Relaxed structures: AlNbO4

In AlNbO4, one Al atom in 6 was replaced by Zr, Hf or Ta. All runs used one cell of 36 atoms, in which the atoms and the lattice relaxed.

Zr substituting for Al in AlNbO4 (C2/m), 1 in 6, spin-polarized, relaxed in r2SCAN:
36
Lattice="1.9809 -3.8036 -6.2722 -4.1253 1.883 -6.272 6.1479 5.7315 0.0087" pbc="T T T"
Zr -0.338 -1.91 -10.67
O 1.645 1.911 -10.651
O 0.091 0.071 -10.252
O 3.849 3.794 -10.19
O 2.044 0.016 -8.528
O -0.182 1.907 -8.52
O -0.206 -1.927 -8.444
O 2.014 3.794 -8.447
Al 0.18 0.008 -8.273
Al 0.177 3.797 -8.233
O -1.785 -0.028 -8.148
O 4.352 1.92 -8.096
Nb 3.816 0.016 -7.895
Nb 3.799 3.822 -7.869
O 0.325 -0.022 -6.466
O 6.472 1.878 -6.417
O 0.317 3.833 -6.392
O -2.581 1.895 -6.331
O 3.69 0.022 -6.096
O 3.708 3.813 -6.071
Nb 0.138 -0.044 -4.684
Nb 6.235 1.909 -4.629
Nb 0.267 3.842 -4.59
O -0.169 1.962 -4.383
O 5.794 3.757 -4.371
Al 3.828 0.048 -4.24
Al 3.857 3.773 -4.207
O 1.999 0.001 -3.981
O 4.182 1.91 -3.995
O 2.03 3.868 -3.979
O 4.219 5.634 -4.013
O -0.008 -0.006 -2.358
O 3.948 3.81 -2.222
Al 4.32 5.698 -1.966
Nb 1.808 0.012 -1.903
O 2.353 1.932 -1.859

Zr substituting for Al in AlNbO4 (C2/m), 1 in 6, spin-polarized, relaxed in PBEsol (doubtful):
36
Lattice="2.0026 -3.801 -6.2624 -4.1132 1.8954 -6.2524 6.128 5.7097 -0.008" pbc="T T T"
Zr -0.362 -1.9 -10.625
O 1.675 1.901 -10.617
O 0.111 0.068 -10.24
O 3.833 3.778 -10.16
O 2.059 -0.002 -8.525
O -0.173 1.911 -8.521
O -0.178 -1.914 -8.414
O 2.016 3.803 -8.44
Al 0.204 0.007 -8.244
Al 0.187 3.808 -8.218
O -1.758 -0.019 -8.129
Nb -2.278 1.898 -8.122
O 4.369 1.908 -8.099
Nb 3.846 0.01 -7.908
Nb 3.809 3.808 -7.882
O 0.336 0.009 -6.426
O 6.493 1.869 -6.417
O 0.301 3.821 -6.376
O -2.577 1.899 -6.298
O 3.714 0.011 -6.102
O 3.723 3.798 -6.072
Nb 0.17 -0.032 -4.636
Nb 6.198 1.9 -4.638
Nb 0.234 3.832 -4.57
O -0.204 1.916 -4.387
O 5.833 3.791 -4.376
Al 3.843 0.032 -4.253
Al 3.841 3.775 -4.223
O 1.988 -0.026 -4.022
O 4.18 1.908 -4.013
O 2.009 3.85 -3.977
O 4.224 5.633 -4.02
O 0.022 0.008 -2.358
O 3.949 3.805 -2.241
Al 4.32 5.691 -1.974
O 2.355 1.92 -1.887

Zr substituting for Al in AlNbO4 (C2/m), 1 in 6, spin-polarized, relaxed in HSE06:
36
Lattice="1.9647 -3.7986 -6.2436 -4.1267 1.8775 -6.2526 6.1424 5.7309 0.0185" pbc="T T T"
Zr -0.338 -1.909 -10.628
O 1.63 1.911 -10.61
O 0.087 0.069 -10.21
O 3.838 3.796 -10.152
O 2.035 0.021 -8.488
O -0.197 1.903 -8.475
O -0.237 -1.927 -8.416
O 2.009 3.788 -8.412
Al 0.167 0.014 -8.236
Al 0.167 3.787 -8.196
O -1.808 -0.024 -8.121
O 4.325 1.92 -8.051
Nb 3.798 0.018 -7.859
Nb 3.784 3.821 -7.837
O 0.304 -0.034 -6.438
O 6.446 1.88 -6.37
O 0.316 3.836 -6.354
O -2.573 1.893 -6.317
O 3.676 0.021 -6.077
O 3.691 3.818 -6.056
Nb 0.118 -0.046 -4.667
Nb 6.227 1.912 -4.593
Nb 0.27 3.842 -4.567
O -0.173 1.98 -4.371
O 5.769 3.739 -4.349
Al 3.815 0.052 -4.216
Al 3.851 3.768 -4.186
O 4.18 1.907 -3.97
O 2.023 3.867 -3.96
O 4.21 5.633 -3.987
O 2.002 0.014 -3.944
O -0.01 -0.008 -2.342
O 3.928 3.806 -2.201
Nb 1.799 0.014 -1.901
Al 4.308 5.691 -1.948
O 2.34 1.927 -1.842

Hf substituting for Al in AlNbO4 (C2/m), 1 in 6, spin-polarized, relaxed in r2SCAN:
36
Lattice="1.9873 -3.8009 -6.2674 -4.1233 1.8852 -6.2644 6.1424 5.7204 0.005" pbc="T T T"
Hf -0.335 -1.905 -10.64
O 1.645 1.904 -10.645
O 0.084 0.066 -10.248
O 3.857 3.789 -10.19
O 2.047 0.013 -8.531
O -0.178 1.906 -8.511
O -0.197 -1.924 -8.443
O 2.016 3.789 -8.45
Al 0.186 0.013 -8.266
Al 0.179 3.795 -8.23
O -1.777 -0.03 -8.133
O 4.356 1.914 -8.096
Nb 3.819 0.012 -7.891
Nb 3.799 3.813 -7.865
O 0.342 -0.021 -6.461
O 6.47 1.875 -6.414
O 0.323 3.833 -6.391
O -2.56 1.896 -6.302
O 3.685 0.022 -6.092
O 3.706 3.8 -6.068
Nb 0.149 -0.045 -4.681
Nb 6.233 1.903 -4.626
Nb 0.265 3.838 -4.59
O -0.197 1.957 -4.393
O 5.794 3.751 -4.367
Al 3.825 0.041 -4.237
Al 3.856 3.77 -4.207
O 1.998 -0.003 -3.97
O 4.181 1.904 -3.994
O 2.027 3.857 -3.981
O 4.216 5.635 -4.022
O -0.005 -0.003 -2.349
O 3.948 3.807 -2.227
Al 4.318 5.688 -1.967
Nb 1.809 0.009 -1.885
O 2.355 1.93 -1.856

Hf substituting for Al in AlNbO4 (C2/m), 1 in 6, spin-polarized, relaxed in PBEsol:
36
Lattice="2.0057 -3.7992 -6.257 -4.1117 1.8946 -6.2444 6.1272 5.7044 -0.0097" pbc="T T T"
Hf -0.351 -1.9 -10.6
O 1.674 1.896 -10.61
O 0.104 0.061 -10.234
O 3.846 3.782 -10.154
O 2.063 -0.005 -8.526
O -0.169 1.908 -8.509
O -0.171 -1.913 -8.413
O 2.019 3.798 -8.442
Al 0.21 0.01 -8.236
Al 0.19 3.804 -8.212
O -1.752 -0.019 -8.112
Nb -2.276 1.896 -8.097
O 4.373 1.905 -8.096
Nb 3.849 0.007 -7.9
Nb 3.812 3.803 -7.878
O 0.353 0.005 -6.419
O 6.495 1.868 -6.41
O 0.307 3.82 -6.372
O -2.58 1.905 -6.273
O 3.707 0.011 -6.096
O 3.72 3.789 -6.069
Nb 0.179 -0.034 -4.63
Nb 6.202 1.897 -4.63
Nb 0.236 3.83 -4.566
O -0.222 1.913 -4.396
O 5.83 3.788 -4.374
Al 3.841 0.028 -4.249
Al 3.842 3.773 -4.223
O 1.989 -0.024 -4.008
O 4.182 1.904 -4.009
O 2.009 3.841 -3.977
O 4.218 5.635 -4.026
O 0.023 0.008 -2.354
O 3.951 3.803 -2.242
Al 4.322 5.683 -1.972
O 2.357 1.918 -1.885

Hf substituting for Al in AlNbO4 (C2/m), 1 in 6, spin-polarized, relaxed in HSE06:
36
Lattice="1.9691 -3.7977 -6.2409 -4.1264 1.8789 -6.248 6.1403 5.7248 0.0165" pbc="T T T"
Hf -0.335 -1.905 -10.604
O 1.629 1.908 -10.606
O 0.082 0.067 -10.208
O 3.843 3.793 -10.153
O 2.038 0.02 -8.49
O -0.194 1.903 -8.467
O -0.231 -1.925 -8.417
O 2.011 3.785 -8.412
Al 0.171 0.02 -8.231
Al 0.168 3.786 -8.195
O -1.804 -0.025 -8.113
O 4.328 1.917 -8.052
Nb 3.8 0.015 -7.858
Nb 3.784 3.817 -7.835
O 0.316 -0.035 -6.436
O 6.445 1.877 -6.369
O 0.319 3.838 -6.354
O -2.556 1.891 -6.301
O 3.674 0.021 -6.076
O 3.691 3.81 -6.055
Nb 0.126 -0.049 -4.665
Nb 6.227 1.907 -4.592
Nb 0.268 3.84 -4.568
O -0.19 1.979 -4.377
O 5.767 3.732 -4.346
Al 3.813 0.048 -4.214
Al 3.85 3.766 -4.187
O 4.18 1.903 -3.968
O 2.021 3.86 -3.962
O 4.209 5.634 -3.993
O 2.005 0.012 -3.934
O -0.008 -0.007 -2.336
O 3.927 3.804 -2.204
Nb 1.799 0.012 -1.889
Al 4.307 5.684 -1.949
O 2.34 1.926 -1.84

Ta substituting for Al in AlNbO4 (C2/m), 1 in 6, spin-polarized, relaxed in r2SCAN:
36
Lattice="2.003 -3.7948 -6.2604 -4.1235 1.897 -6.2561 6.1248 5.6899 -0.0032" pbc="T T T"
Ta -0.382 -1.897 -10.599
O 1.647 1.838 -10.616
O 0.059 0.02 -10.243
O 3.915 3.788 -10.202
O -0.159 -1.913 -8.454
O 2.041 -0.024 -8.524
O -0.189 1.897 -8.53
O 2.009 3.802 -8.484
Al 0.192 0.008 -8.234
Al 0.176 3.807 -8.235
O -1.748 -0.052 -8.076
Nb -2.309 1.893 -8.094
O 4.364 1.901 -8.098
Nb 3.825 -0.004 -7.888
Nb 3.783 3.794 -7.869
O 0.355 0.023 -6.423
O 6.501 1.87 -6.44
O 0.335 3.797 -6.393
O -2.531 1.911 -6.172
O 3.7 0.023 -6.083
O 3.666 3.761 -6.068
Nb 6.18 1.892 -4.671
Nb 0.222 -0.033 -4.63
Nb 0.251 3.827 -4.591
O -0.285 1.901 -4.414
O 5.763 3.846 -4.392
Al 3.857 0.022 -4.242
Al 3.837 3.767 -4.225
O 2.003 -0.032 -4.031
O 4.17 1.897 -4.006
O 2.008 3.825 -3.984
O 4.172 5.667 -4.026
O 0.015 0.017 -2.35
O 3.951 3.806 -2.252
Al 4.308 5.67 -1.983
O 2.376 1.942 -1.833

Ta substituting for Al in AlNbO4 (C2/m), 1 in 6, spin-polarized, relaxed in PBEsol:
36
Lattice="1.9949 -3.7993 -6.2395 -4.1217 1.8969 -6.2386 6.1201 5.6999 0.0014" pbc="T T T"
Ta -0.359 -1.902 -10.571
O 1.639 1.861 -10.587
O 0.057 0.028 -10.218
O 3.907 3.792 -10.183
O 2.034 -0.013 -8.506
O -0.193 1.902 -8.501
O 2.011 3.801 -8.47
O -0.172 -1.913 -8.426
Al 0.185 0.014 -8.211
Al 0.174 3.805 -8.204
O -1.76 -0.039 -8.073
Nb -2.301 1.895 -8.079
O 4.354 1.906 -8.075
Nb 3.82 -0.002 -7.877
Nb 3.791 3.8 -7.856
O 0.337 0.019 -6.399
O 6.478 1.878 -6.392
O 0.326 3.797 -6.367
O -2.519 1.904 -6.174
O 3.68 0.023 -6.072
O 3.666 3.777 -6.056
Nb 0.192 -0.035 -4.605
Nb 6.188 1.896 -4.615
Nb 0.238 3.835 -4.561
O -0.275 1.911 -4.369
O 5.766 3.826 -4.361
Al 3.839 0.029 -4.236
Al 3.832 3.767 -4.212
O 1.984 -0.022 -4
O 4.166 1.9 -3.994
O 2.002 3.833 -3.966
O 4.179 5.665 -4.005
O 0.014 0.01 -2.328
O 3.941 3.804 -2.231
Al 4.299 5.674 -1.962
O 2.357 1.931 -1.837

Ta substituting for Al in AlNbO4 (C2/m), 1 in 6, spin-polarized, relaxed in HSE06 (doubtful):
36
Lattice="1.9923 -3.7907 -6.2412 -4.123 1.8966 -6.2448 6.1116 5.6833 0.0034" pbc="T T T"
Ta -0.401 -1.895 -10.576
O 1.639 1.824 -10.587
O 0.057 0.011 -10.217
O 3.897 3.786 -10.157
O 2.033 -0.028 -8.493
O -0.208 1.893 -8.511
O 1.997 3.801 -8.452
O -0.177 -1.912 -8.43
Al 0.179 0.006 -8.204
Al 0.164 3.806 -8.212
Nb -2.315 1.893 -8.084
O 4.337 1.898 -8.071
O -1.755 -0.061 -8.041
Nb 3.809 -0.003 -7.865
Nb 3.762 3.79 -7.846
O 0.349 0.029 -6.391
O 6.478 1.868 -6.415
O 0.33 3.791 -6.362
O -2.535 1.914 -6.151
O 3.695 0.027 -6.074
O 3.65 3.749 -6.059
Nb 6.153 1.891 -4.659
Nb 0.22 -0.031 -4.612
Nb 0.245 3.821 -4.576
O -0.292 1.897 -4.412
O 5.747 3.858 -4.384
Al 3.85 0.02 -4.228
Al 3.823 3.765 -4.214
O 1.994 -0.036 -4.033
O 4.162 1.895 -3.989
O 1.992 3.819 -3.972
O 4.159 5.67 -4.02
O 0.015 0.024 -2.358
O 3.932 3.808 -2.246
Al 4.295 5.667 -1.971
O 2.373 1.951 -1.814
